Relaxed structures: CdHgSTe

In CdHgSTe, one Te atom in 6 (next to 2 Cd and 2 Hg) was replaced by P, Sb or Bi. All runs used one cell of 24 atoms, in which the atoms and the lattice relaxed.

P substituting for Te (next to 2 Cd and 2 Hg) in CdHgSTe (P2), 1 in 6, relaxed in PBE (VASP):
24
Lattice="-8.4505 0 0 -4.2253 0.2686 7.7386 4.2253 10.0504 0.0403" pbc="T T T"
P -6.133 0 0
Te -1.967 0 0
Hg -5.462 5.232 0.056
Hg -7.677 1.461 1.268
Hg -3.521 1.422 1.849
Te -5.449 3.518 2.132
S -3.286 6.884 2.072
S 0.908 6.898 2.051
Cd -1.228 8.455 2.14
Te -1.123 3.296 2.204
Cd -5.461 8.296 2.504
S -8.708 0.157 3.873
Cd -7.742 5.159 3.889
Cd -3.551 5.159 3.889
S -0.258 10.162 3.905
Cd -5.461 2.023 5.275
Cd -9.678 1.863 5.639
Te -5.449 6.801 5.647
Te -1.123 7.023 5.575
S -7.542 3.421 5.727
S -3.286 3.435 5.706
Hg -3.521 8.896 5.93
Hg -7.677 8.858 6.511
Hg -5.462 5.087 7.723

Sb substituting for Te (next to 2 Cd and 2 Hg) in CdHgSTe (P2), 1 in 6, relaxed in PBE (VASP):
24
Lattice="-8.5345 0 0 -4.2673 0.2438 7.8235 4.2673 10.0777 0.0076" pbc="T T T"
Sb -6.121 0 0
Te -1.921 0 0
Hg -1.262 4.942 0.006
Hg -7.842 1.487 1.561
Hg -3.567 1.441 1.77
Te -5.504 3.501 2.146
S -3.318 6.892 2.091
S 0.978 6.891 2.095
Te -1.248 3.438 2.244
Cd -1.201 8.335 2.334
Cd -5.475 8.314 2.487
S -8.76 0.132 3.927
Cd -7.831 5.161 3.916
Cd -3.609 5.161 3.916
S -0.225 10.189 3.904
Cd -5.475 2.008 5.344
Cd -9.736 1.987 5.497
Te -1.248 6.883 5.587
S -7.557 3.431 5.736
S -3.318 3.429 5.741
Te -5.504 6.821 5.685
Hg -3.567 8.881 6.061
Hg -7.842 8.834 6.27
Hg -9.796 5.38 7.825

Bi substituting for Te (next to 2 Cd and 2 Hg) in CdHgSTe (P2), 1 in 6, spin-polarized, relaxed in PBE (VASP):
24
Lattice="-8.5612 0 0 -4.2806 0.241 7.8866 4.2806 10.0634 0.0046" pbc="T T T"
Bi -6.096 0 0
Te -1.906 0 0
Hg -1.28 4.948 0.013
Hg -7.892 1.465 1.663
Hg -3.554 1.474 1.755
S -3.333 6.89 2.113
S 0.988 6.881 2.128
Te -5.528 3.499 2.151
Te -1.274 3.471 2.27
Cd -1.208 8.282 2.444
Cd -5.49 8.308 2.508
S -4.501 0.133 3.896
Cd -7.833 5.152 3.946
Cd -3.629 5.152 3.946
S -4.501 10.171 3.995
Cd -9.769 2.022 5.447
Cd -5.49 1.997 5.383
Te -1.274 6.833 5.621
Te -5.528 6.806 5.741
S -7.573 3.423 5.763
S -3.333 3.414 5.778
Hg -3.554 8.831 6.137
Hg -7.892 8.839 6.228
Hg -9.842 5.356 7.878
